Monoclinic Mo4W2Si3 from first principles

This crystal was derived from W2C (P-31m) by replacing C by Si, then replacing 66.7% of the W by Mo in an ordered pattern.

VASP relaxed the cell in r2SCAN, with PBE PAW potentials (Si, Mo_sv, W_sv), a 450 eV cutoff, Gaussian smearing of 0.1 eV. A copy was also relaxed with PBEsol (GPAW) and the machine-learned potential PET-OMat-S.

Computing times, on virtual CPUs of a shared Intel Xeon server
Method | k-points | One run
r2SCAN (VASP) | 6×6×6 | not given
PBEsol (GPAW) | 6×6×6 | 3.9 min on 2 CPUs
TPSS (Quantum ESPRESSO) | 6×6×6 | not given
mBEEF (VASP) | 6×6×6 | not given
HSE06 (VASP) | 6×6×6 | not given
PET-OMat-S | n/a | under 1 s on 1 CPU
PBEsol+DMFT (w2dynamics) | 6×6×6 | not given
One run is the wall time to compute the 9-atom cell from scratch, at fixed geometry with those k-points, plus any analysis of its bands, orbitals and charges, which differs between methods. HSE06 (VASP) takes its exact exchange from every second k-point along each axis. DMFT's k-points and times are for primitive cells, which can have fewer atoms, and one run covers its bands and all the iterations of its loop.

Optical values are for the mean permittivity over polarisations, from direct transitions, broadened by 0.1 eV or more, and lack excitons, local fields and phonons. They have a k-mesh of their own (8×8×8), which can leave them a few per cent off. Free electrons have Gaussian fillings of 0.2 eV here, and an assumed damping of 0.1 eV. In tests on known metals, the reflectance of orange or red light was typically 5 points off, but up to 30 in coloured ones such as copper and gold. In tests on known crystals, the index and extinction at 193 nm were typically 0.1 off, and at times 0.6.

data_Mo4W2Si3
_symmetry_space_group_name_H-M 'C2'
_symmetry_Int_Tables_number 5
_cell_length_a 5.82
_cell_length_b 10.188
_cell_length_c 5.354
_cell_angle_alpha 90
_cell_angle_beta 90.64
_cell_angle_gamma 90
loop_
_atom_site_label
_atom_site_fract_x
_atom_site_fract_y
_atom_site_fract_z
Si1 0 0.0008 0
Si2 0 0.6669 0.5
Si3 0 0.3364 0.5
Mo1 0.1893 0.1934 0.1933
W1 0.1914 0.8045 0.1809
Mo2 0.1116 0.5001 0.1856

Property | r2SCAN | PBEsol | PET-OMat-S
Formation energy (eV/atom) | 0.377 | 0.369 | 0.351
Volume per atom (Å³) | 17.64 | 17.35 | 17.96
Reflectance at 589 nm (%) | 52.8 | 53.6 | n/a
Refractive index at 589 nm | 4.74 | 4.49 | n/a
Extinction coefficient at 193 nm | 2.61 | 2.43 | n/a
Bulk modulus (GPa) | n/a | n/a | 147

It has no band gap in r2SCAN, and the states at the Fermi level are mainly Mo d and W d. It has none in HSE06 either. Dynamical mean-field theory (PBEsol+DMFT in w2dynamics; U = 3.2 eV and J = 0.53 eV on Mo d) describes the paramagnet at 600 K. Such results depend on U and J. The paramagnet is a Fermi liquid. It has a mass enhancement of 1.1 and no large unscreened d moment.

At 0 K, PET-OMat-S finds no imaginary vibration in a supercell of 72 atoms. In r2SCAN it is unstable against its elements.